Computed properties of In4PAsSb2 (Pmm2)

The starting structure is that of InSb (F-43m), with 1/4 of the Sb replaced by P and 1/4 of the Sb replaced by As in one ordered arrangement.

How was it computed?
The geometry is from PBEsol (VASP, 520 eV cutoff) under symmetry constraints. Single-point runs followed with r2SCAN (VASP). Values from the machine-learned potential PET-OMat-S follow a separate relaxation.

Computing times, on virtual CPUs of a shared server
Method | k-points | One run
PBEsol (VASP) | 8×8×3 | 5.4 min on 1 CPU
r2SCAN (VASP) | 8×8×3 | 11 min on 1 CPU
PET-OMat-S | n/a | under 1 s on 1 CPU
One run is the wall time to compute the 8-atom cell from scratch, at fixed geometry with those k-points, plus any analysis of its bands, orbitals and charges, which differs between methods.

The formation energy's elemental references include orthorhombic P.

Where are the atoms?
The crystal is orthorhombic (Pmm2). Its primitive cell in extended XYZ format, in Å:
8
Lattice="0 -4.4238 0 -4.4237 0 0 0 0 -12.4821" pbc="T T T"
P -2.212 0 -7.688
As 0 -2.212 -4.845
In 0 0 -12.455
In -2.212 -2.212 -9.064
In 0 0 -6.318
In -2.212 -2.212 -3.368
Sb -2.212 0 -1.668
Sb 0 -2.212 -10.763

What does the calculation predict?
Property | PBEsol | PET-OMat-S | r2SCAN
Band gap (eV) | 0.00 | n/a | 0.10
Formation energy (eV/atom) | −0.107 | −0.144 | n/a
Volume per atom (Å³) | 30.53 | 32.11 | n/a
Bulk modulus (GPa) | n/a | 43 | n/a

It has no band gap in PBEsol.

What is known of its stability?
At 0 K, PET-OMat-S finds no imaginary vibration in a supercell of 32 atoms.